Orthorhombic NaAuClI from first principles

This crystal was derived from AgAuClI (Pmm2; itself made from AgI by substitution) by replacing Ag by Na.

Method
PBE+D3(BJ): plane-wave DFT (VASP), gave the structure
PBE0@PBE: hybrid DFT (GPAW), at the PBE+D3(BJ) geometry

Computing times, on virtual CPUs of a shared server
Method | k-points | One run
PBE+D3(BJ) (VASP) | 10×9×7 | not given
PBE0@PBE (GPAW) | 4×4×3 | 79 s on 2 CPUs
One run is the wall time to compute the 4-atom cell from scratch, at fixed geometry with those k-points, plus any analysis of its bands, orbitals and charges, which differs between methods.

The cell's proportions changed by 46% as it relaxed. A machine-learned potential finds that this structure, once disturbed, distorts and gains at least 71 meV per atom. The PBE0@PBE k-mesh misses a band edge, which was reached by a step of 0.17 eV along the PBE+D3(BJ) bands. Spin-orbit coupling is left out of the properties listed below, though the crystal holds I. The formation energy's elemental references include the I2 molecule. In PBE+D3(BJ), the valence edge lies off the points of symmetry and was only roughly located, which at times puts the hole mass 10% or more off.

Structure
data_NaAuClI
_symmetry_space_group_name_H-M 'Pmm2'
_symmetry_Int_Tables_number 25
_cell_length_a 4.539
_cell_length_b 5.052
_cell_length_c 4.627
_cell_angle_alpha 90
_cell_angle_beta 90
_cell_angle_gamma 90
loop_
_atom_site_label
_atom_site_fract_x
_atom_site_fract_y
_atom_site_fract_z
Cl1 0 0.5 0.742
Na1 0 0 0.8421
I1 0.5 0 0.323
Au1 0.5 0.5 0.0929

Properties
Property | PBE+D3(BJ) | PBE0@PBE
Band gap (eV) | 0.83 | 2.52
Formation energy (eV/atom) | −0.821 | n/a
Volume per atom (Å³) | 26.53 | n/a
Harmonic-mean electron mass (m_e) | 0.237 | n/a
Harmonic-mean hole mass (m_e) | 1.11 | n/a

In PBE+D3(BJ) the gap is indirect; the valence edge is mainly Au d and Cl p. Local-orbital PBE+D3(BJ) in the program CP2K has no result, as it failed a test of convergence.